Relaxed structures: AgBr

In AgBr, one Br atom in 16 was replaced by O, Cl or I. All runs used one cell of 32 atoms, in which the atoms and the lattice relaxed.

AgBr (Fm-3m), relaxed in r2SCAN+D3(BJ)-ATM:
{"group": "Fm-3m", "cell": {"a": 5.752}, "sites": [["Ag", "4a", 0, 0, 0], ["Br", "4b", 0, 0, 0.5]]}

AgBr (Fm-3m), relaxed in PBEsol0:
{"group": "Fm-3m", "cell": {"a": 5.703}, "sites": [["Ag", "4a", 0, 0, 0], ["Br", "4b", 0, 0, 0.5]]}

AgBr (Fm-3m), relaxed in HSE06:
{"group": "Fm-3m", "cell": {"a": 5.829}, "sites": [["Ag", "4b", 0, 0, 0.5], ["Br", "4a", 0, 0, 0]]}

O substituting for Br in AgBr (Fm-3m), 1 in 16, relaxed in r2SCAN:
32
Lattice="0.0577 8.0786 -5.7385 -8.1476 0.0067 5.6667 -0.0579 8.0919 5.7576" pbc="T T T"
Br -2.963 9.104 -1.515
Ag -1.001 3.02 -1.427
Ag -0.989 7.033 -1.421
Ag -0.993 11.106 -1.418
Br -2.988 4.981 -1.345
Ag -5.045 7.097 -1.199
O -5.068 7.514 1.082
Ag -6.88 8.917 1.349
Br -5.071 3.12 1.412
Ag -6.542 5.617 1.356
Ag -3.599 5.617 1.385
Ag -3.261 8.917 1.385
Br -5.071 11.19 1.43
Ag -3.033 13.121 1.426
Br -0.827 2.787 1.453
Br -1.073 6.925 1.456
Br -1.225 10.873 1.458
Br -0.979 15.01 1.467
Ag -5.091 7.096 3.446
Br -7.061 5.075 4.193
Br -3.137 5.075 4.233
Ag -5.1 3 4.283
Ag -1.063 7.04 4.327
Br -7.051 8.99 4.326
Ag -5.1 11.083 4.3
Br -3.15 8.99 4.365
Br -7.156 13.073 4.371
Ag -7.167 5.043 7.124
Ag -7.14 9.08 7.123
Ag -3.117 9.08 7.163
Br -5.132 7.048 7.447
Br -7.235 9.117 9.939

O substituting for Br in AgBr (Fm-3m), 1 in 16, relaxed in PBEsol:
32
Lattice="0.0565 7.9255 -5.6161 -8.0137 0.0148 5.5569 -0.0569 7.955 5.6578" pbc="T T T"
Br -2.899 8.941 -1.486
Ag -0.979 2.964 -1.384
Ag -0.97 6.898 -1.383
Ag -0.983 10.904 -1.363
Br -2.926 4.871 -1.301
Ag -4.962 6.958 -1.202
O -4.984 7.475 1.015
Ag -6.418 5.542 1.326
Ag -6.802 8.788 1.343
Br -0.805 2.717 1.439
Br -4.988 3.07 1.396
Ag -3.557 5.542 1.355
Br -1.053 6.782 1.44
Ag -3.172 8.788 1.38
Br -4.988 11.012 1.424
Ag -2.976 12.88 1.408
Br -1.214 10.657 1.456
Br -0.966 14.723 1.462
Ag -5.008 6.979 3.363
Br -6.938 4.989 4.114
Ag -5.016 2.941 4.213
Br -3.092 4.989 4.153
Ag -5.016 10.888 4.239
Ag -1.048 6.913 4.254
Br -6.928 8.823 4.275
Br -3.105 8.823 4.314
Br -7.052 12.826 4.316
Ag -7.056 4.954 6.983
Ag -7.011 8.92 7.001
Ag -3.077 8.919 7.041
Br -5.048 6.915 7.347
Br -7.132 8.971 9.746

O substituting for Br in AgBr (Fm-3m), 1 in 16, relaxed in r2SCAN+D3(BJ)-ATM:
32
Lattice="0.0575 8.024 -5.7124 -8.0948 0.0088 5.6441 -0.0577 8.0417 5.7375" pbc="T T T"
Br -2.948 9.037 -1.498
Ag -0.994 3.002 -1.423
Ag -0.984 6.986 -1.409
Ag -0.988 11.034 -1.411
Br -2.975 4.954 -1.346
Ag -5.012 7.042 -1.193
O -5.035 7.458 1.089
Br -0.845 2.794 1.446
Br -5.038 3.094 1.412
Ag -6.509 5.564 1.354
Ag -3.567 5.564 1.383
Ag -6.846 8.862 1.353
Ag -3.229 8.862 1.389
Br -5.038 11.107 1.431
Ag -3.013 13.039 1.42
Br -1.07 6.891 1.455
Br -1.194 10.827 1.455
Br -0.97 14.923 1.469
Ag -5.058 7.048 3.437
Br -7.017 5.041 4.185
Br -3.115 5.041 4.224
Ag -5.067 2.975 4.276
Ag -1.055 6.995 4.315
Br -7.012 8.939 4.306
Br -3.123 8.939 4.345
Ag -5.067 11.01 4.289
Br -7.103 12.995 4.351
Ag -7.12 5.015 7.092
Ag -7.094 9.022 7.097
Ag -3.097 9.022 7.138
Br -5.098 7.008 7.39
Br -7.184 9.054 9.91

O substituting for Br in AgBr (Fm-3m), 1 in 16, relaxed in HSE06:
32
Lattice="0.0595 8.061 -5.9114 -8.1295 0.0113 5.8465 -0.0598 8.0836 5.9441" pbc="T T T"
Br -2.99 9.076 -1.606
Ag -0.98 7.046 -1.475
Ag -0.993 11.096 -1.474
Br -2.993 5.006 -1.437
Ag -5.033 7.07 -1.134
O -5.057 7.501 1.3
Ag -6.566 5.583 1.364
Ag -3.55 5.583 1.395
Ag -6.845 8.893 1.373
Ag -3.271 8.893 1.409
Br -0.765 2.694 1.491
Br -5.059 3.222 1.457
Br -1.112 6.861 1.505
Br -1.283 10.767 1.503
Br -5.059 11.192 1.483
Ag -3.027 13.099 1.457
Br -0.936 14.933 1.524
Ag -5.081 7.106 3.632
Ag -5.088 3.029 4.393
Br -7.059 5.079 4.368
Br -3.118 5.079 4.407
Ag -5.089 11.08 4.441
Ag -1.068 7.057 4.453
Ag -1.054 11.107 4.454
Br -7.126 13.09 4.466
Br -7.057 9.017 4.55
Br -3.124 9.017 4.59
Ag -7.15 5.038 7.328
Ag -7.125 9.056 7.364
Ag -3.112 9.056 7.404
Br -5.121 7.063 7.628
Br -7.185 9.099 10.208

Cl substituting for Br in AgBr (Fm-3m), 1 in 16, relaxed in r2SCAN:
{"group": "Im-3m", "cell": {"a": 11.539}, "sites": [["Ag", "8c", 0.25, 0.25, 0.25], ["Ag", "12d", 0, 0.25, 0.5], ["Ag", "12e", 0, 0, 0.2449], ["Br", "6b", 0, 0, 0.5], ["Br", "24h", 0, 0.249, 0.249], ["Cl", "2a", 0, 0, 0]]}

Cl substituting for Br in AgBr (Fm-3m), 1 in 16, relaxed in PBEsol:
{"group": "Im-3m", "cell": {"a": 11.322}, "sites": [["Ag", "8c", 0.25, 0.25, 0.25], ["Ag", "12d", 0, 0.25, 0.5], ["Ag", "12e", 0, 0, 0.2452], ["Br", "6b", 0, 0, 0.5], ["Br", "24h", 0, 0.249, 0.249], ["Cl", "2a", 0, 0, 0]]}

Cl substituting for Br in AgBr (Fm-3m), 1 in 16, relaxed in r2SCAN+D3(BJ)-ATM:
{"group": "Im-3m", "cell": {"a": 11.477}, "sites": [["Ag", "8c", 0.25, 0.25, 0.25], ["Ag", "12d", 0, 0.25, 0.5], ["Ag", "12e", 0, 0, 0.2448], ["Br", "6b", 0, 0, 0.5], ["Br", "24h", 0, 0.2491, 0.2491], ["Cl", "2a", 0, 0, 0]]}

Cl substituting for Br in AgBr (Fm-3m), 1 in 16, relaxed in PBEsol0:
{"group": "Im-3m", "cell": {"a": 11.38}, "sites": [["Ag", "8c", 0.25, 0.25, 0.25], ["Ag", "12d", 0, 0.25, 0.5], ["Ag", "12e", 0, 0, 0.2452], ["Br", "6b", 0, 0, 0.5], ["Br", "24h", 0, 0.2491, 0.2491], ["Cl", "2a", 0, 0, 0]]}

Cl substituting for Br in AgBr (Fm-3m), 1 in 16, relaxed in HSE06:
{"group": "Im-3m", "cell": {"a": 11.632}, "sites": [["Ag", "8c", 0.25, 0.25, 0.25], ["Ag", "12d", 0, 0.25, 0.5], ["Ag", "12e", 0, 0, 0.2454], ["Br", "6b", 0, 0, 0.5], ["Br", "24h", 0, 0.249, 0.249], ["Cl", "2a", 0, 0, 0]]}

I substituting for Br in AgBr (Fm-3m), 1 in 16, relaxed in r2SCAN:
{"group": "Im-3m", "cell": {"a": 11.613}, "sites": [["Ag", "8c", 0.25, 0.25, 0.25], ["Ag", "12d", 0, 0.25, 0.5], ["Ag", "12e", 0, 0, 0.2555], ["Br", "6b", 0, 0, 0.5], ["Br", "24h", 0, 0.2517, 0.2517], ["I", "2a", 0, 0, 0]]}

I substituting for Br in AgBr (Fm-3m), 1 in 16, relaxed in PBEsol:
{"group": "Im-3m", "cell": {"a": 11.39}, "sites": [["Ag", "8c", 0.25, 0.25, 0.25], ["Ag", "12d", 0, 0.25, 0.5], ["Ag", "12e", 0, 0, 0.2549], ["Br", "6b", 0, 0, 0.5], ["Br", "24h", 0, 0.2517, 0.2517], ["I", "2a", 0, 0, 0]]}

I substituting for Br in AgBr (Fm-3m), 1 in 16, relaxed in r2SCAN+D3(BJ)-ATM:
{"group": "Im-3m", "cell": {"a": 11.549}, "sites": [["Ag", "8c", 0.25, 0.25, 0.25], ["Ag", "12d", 0, 0.25, 0.5], ["Ag", "12e", 0, 0, 0.2555], ["Br", "6b", 0, 0, 0.5], ["Br", "24h", 0, 0.2517, 0.2517], ["I", "2a", 0, 0, 0]]}

I substituting for Br in AgBr (Fm-3m), 1 in 16, relaxed in PBEsol0:
{"group": "Im-3m", "cell": {"a": 11.45}, "sites": [["Ag", "8c", 0.25, 0.25, 0.25], ["Ag", "12d", 0, 0.25, 0.5], ["Ag", "12e", 0, 0, 0.2553], ["Br", "6b", 0, 0, 0.5], ["Br", "24h", 0, 0.2517, 0.2517], ["I", "2a", 0, 0, 0]]}

I substituting for Br in AgBr (Fm-3m), 1 in 16, relaxed in HSE06:
{"group": "Im-3m", "cell": {"a": 11.702}, "sites": [["Ag", "8c", 0.25, 0.25, 0.25], ["Ag", "12d", 0, 0.25, 0.5], ["Ag", "12e", 0, 0, 0.2552], ["Br", "6b", 0, 0, 0.5], ["Br", "24h", 0, 0.2517, 0.2517], ["I", "2a", 0, 0, 0]]}
